Computed properties of CdZrGeO5 (C2/c)

This crystal was derived from CdSnGeO5 (C2/c) by replacing Sn by Zr.

Our DFT code relaxed the cell in HSE06, with our DFT code's soft PAW datasets, plane waves to 420 eV, Gaussian smearing of 0.02 eV, and energies, forces and stresses corrected to twice the k-points along each axis by r2SCAN's change. A copy was also relaxed with r2SCAN (our DFT code) and the machine-learned potential MACE-MPA-0.

Computing times, on virtual CPUs of a shared AMD EPYC server
Method | k-points | One run
HSE06 (our DFT code) | 3×3×3 | 50 s on 2 CPUs
r2SCAN (our DFT code) | 5×5×4 | 96 s on 1 CPU
TASK (VASP) | 5×5×4 | not given
HISS (our DFT code) | 3×3×3 | 78 s on 2 CPUs
MACE-MPA-0 | n/a | under 1 s on 1 CPU
One run is the wall time to compute the 16-atom cell from scratch, at fixed geometry with those k-points, plus any analysis of its bands, orbitals and charges, which differs between methods. Semilocal runs correct the energies, forces and stresses of HSE06 (our DFT code) and HISS (our DFT code) for a coarse k-mesh, and a single run's time leaves them out.

A machine-learned potential finds that this structure, once disturbed, distorts and gains at least 7 meV per atom. The HSE06 k-mesh is coarse, which can put its gap about 0.05 eV off.

Property | Method and value
Band gap (eV) | HSE06 gives 4.45, r2SCAN gives 3.23
Formation energy (eV/atom) | HSE06 gives −2.266, r2SCAN gives −2.379, MACE-MPA-0 gives −2.300
Volume per atom (Å³) | HSE06 gives 14.37, r2SCAN gives 14.17, MACE-MPA-0 gives 14.84
Harmonic-mean electron mass (m_e) | r2SCAN gives 0.438

In HSE06 the gap is indirect. r2SCAN+D3(BJ) in our DFT code has no result, as it relaxes the crystal to another structure.

At 0 K, HSE06 finds it unstable, with imaginary vibration at the zone centre (down to 38i cm⁻¹).

The crystal is monoclinic (C2/c). Its primitive cell in extended XYZ format, in Å:
16
Lattice="3.8375 -4.3894 -0.0466 3.8375 4.3894 -0.0466 -3.5194 0 6.867" pbc="T T T"
O 1.198 -3.721 5.104
O 2.958 3.721 1.67
O 3.807 -2.352 0.504
O 0.348 2.352 6.27
O 2.108 -2.352 2.836
O 2.047 2.352 3.937
O 4.016 -0.196 2.447
O 0.14 0.196 4.327
O 1.9 -0.196 0.894
O 2.256 0.196 5.88
Ge 1.198 1.372 5.104
Ge 2.958 -1.372 1.67
Cd 1.198 -1.607 5.104
Cd 2.958 1.607 1.67
Zr -1.76 0 3.434
Zr 0 0 0